Relaxed structures: WIr3O8

The amount of N in WIr3O8 was varied, by putting it in place of one O atom (next to 3 Ir) in cells of 24 and 12 atoms. In each cell the atoms and the lattice relaxed.

WIr3O8 (R-3), relaxed in PBEsol (VASP):
{"group": "R-3", "cell": {"a": 6.933, "c": 8.49}, "sites": [["Ir", "9e", 0, 0.5, 0], ["O", "6c", 0, 0, 0.3412], ["O", "18f", 0.0355, 0.7726, 0.1147], ["W", "3a", 0, 0, 0]]}

WIr3O8 (R-3), relaxed in r2SCAN (VASP):
{"group": "R-3", "cell": {"a": 6.943, "c": 8.582}, "sites": [["Ir", "9e", 0, 0.5, 0], ["O", "6c", 0, 0, 0.345], ["O", "18f", 0.036, 0.7755, 0.1146], ["W", "3a", 0, 0, 0]]}

N substituting for O (next to 3 Ir) in WIr3O8 (R-3), 6.25% N, relaxed in PBEsol (VASP):
{"group": "R3", "cell": {"a": 6.968, "c": 16.831}, "sites": [["Ir", "9b", 0.0181, 0.5089, 0.0004], ["Ir", "9b", 0.162, 0.8278, 0.832], ["N", "3a", 0, 0, 0.3294], ["O", "3a", 0, 0, 0.1722], ["O", "3a", 0, 0, 0.6522], ["O", "3a", 0, 0, 0.8263], ["O", "9b", 0.0346, 0.7718, 0.9418], ["O", "9b", 0.0355, 0.7825, 0.4466], ["O", "9b", 0.0933, 0.3892, 0.2243], ["O", "9b", 0.1063, 0.406, 0.7229], ["W", "3a", 0, 0, 0.517], ["W", "3a", 0, 0, 0.9989]]}

N substituting for O (next to 3 Ir) in WIr3O8 (R-3), 12.5% N, relaxed in PBEsol (VASP):
{"group": "R3", "cell": {"a": 6.92, "c": 8.515}, "sites": [["Ir", "9b", 0.1709, 0.3446, 0.3318], ["N", "3a", 0, 0, 0.6504], ["O", "3a", 0, 0, 0.3419], ["O", "9b", 0.0341, 0.7689, 0.1153], ["O", "9b", 0.1092, 0.4081, 0.5527], ["W", "3a", 0, 0, 0.0084]]}

N substituting for O (next to 3 Ir) in WIr3O8 (R-3), 12.5% N, relaxed in r2SCAN (VASP):
{"group": "R3", "cell": {"a": 7.016, "c": 8.416}, "sites": [["Ir", "9b", 0.1712, 0.3527, 0.3311], ["N", "3a", 0, 0, 0.6548], ["O", "3a", 0, 0, 0.3047], ["O", "9b", 0.0368, 0.7623, 0.1125], ["O", "9b", 0.118, 0.4158, 0.5586], ["W", "3a", 0, 0, 0.034]]}
